Relaxed structures: PdNiSi2

In PdNiSi2, one Si atom in 16 (site 2 of 2) was replaced by Zn or In. All runs used one cell of 32 atoms, in which the atoms and the lattice relaxed.

PdNiSi2 (Pmn21), relaxed in PBE:
{"group": "Pmn2_1", "cell": {"a": 3.383, "b": 5.459, "c": 5.94}, "sites": [["Ni", "2a", 0, 0.7545, 0.8059], ["Pd", "2a", 0, 0.2597, 0.6861], ["Si", "2a", 0, 0.4188, 0.0805], ["Si", "2a", 0, 0.9319, 0.4275]]}

Zn substituting for Si (site 2 of 2) in PdNiSi2 (Pmn21), 1 in 16, relaxed in PBE:
32
Lattice="5.9807 0 5.4642 6.0018 0 -5.487 0.0105 6.7023 -5.4756" pbc="T T T"
Pd 7.132 4.974 -6.867
Ni 4.835 3.358 -6.831
Si 5.607 1.637 -5.108
Si 5.562 5.025 -5.111
Ni 7.897 1.8 -4.21
Ni 1.906 4.903 -4.199
Pd 4.146 3.306 -4.063
Pd 10.138 3.396 -4.075
Ni 7.811 5.004 -4.131
Zn 6.506 0 -3.184
Si 6.462 3.313 -3.19
Si 0.471 3.389 -3.178
Si 3.477 1.642 -2.306
Si 9.439 1.695 -2.336
Si 3.448 5.008 -2.324
Si 9.468 5.061 -2.317
Pd 1.118 1.687 -1.437
Pd 7.121 1.728 -1.391
Ni 4.825 3.345 -1.355
Pd 7.109 5.015 -1.449
Ni 4.755 0 -1.261
Si 8.512 0 -0.407
Si 2.611 3.347 -0.391
Si 8.602 3.355 -0.402
Si 2.527 0 -0.323
Si 5.551 1.678 0.365
Si 5.596 5.065 0.368
Ni 7.8 1.699 1.345
Pd 4.1 0 1.437
Pd 10.053 0 1.355
Si 6.458 0 2.288
Ni 4.803 0 4.104

In substituting for Si (site 2 of 2) in PdNiSi2 (Pmn21), 1 in 16, relaxed in PBE:
32
Lattice="5.9841 0 5.4868 6.0044 0 -5.5087 0.0101 6.7982 -5.4977" pbc="T T T"
Ni 4.843 3.421 -6.863
Pd 7.157 4.962 -6.834
Si 5.54 1.704 -5.209
Si 5.551 5.096 -5.105
Ni 7.924 1.877 -4.239
Ni 1.929 4.921 -4.229
Pd 4.152 3.349 -4.066
Pd 10.146 3.449 -4.077
Ni 7.81 5.086 -4.133
In 6.551 0 -3.161
Si 0.481 3.421 -3.196
Si 6.475 3.377 -3.207
Si 3.482 1.648 -2.324
Si 9.46 1.734 -2.345
Si 3.466 5.064 -2.334
Si 9.477 5.15 -2.335
Pd 7.116 5.087 -1.458
Pd 1.122 1.711 -1.447
Ni 4.833 3.378 -1.365
Pd 7.147 1.836 -1.336
Ni 4.727 0 -1.223
Si 8.479 0 -0.42
Si 2.65 3.356 -0.401
Si 8.644 3.442 -0.412
Si 2.512 0 -0.322
Si 5.53 5.094 0.289
Si 5.541 1.703 0.393
Pd 10.033 0 1.322
Pd 4.096 0 1.448
Ni 7.799 1.712 1.364
Si 6.468 0 2.306
Ni 4.793 0 4.1
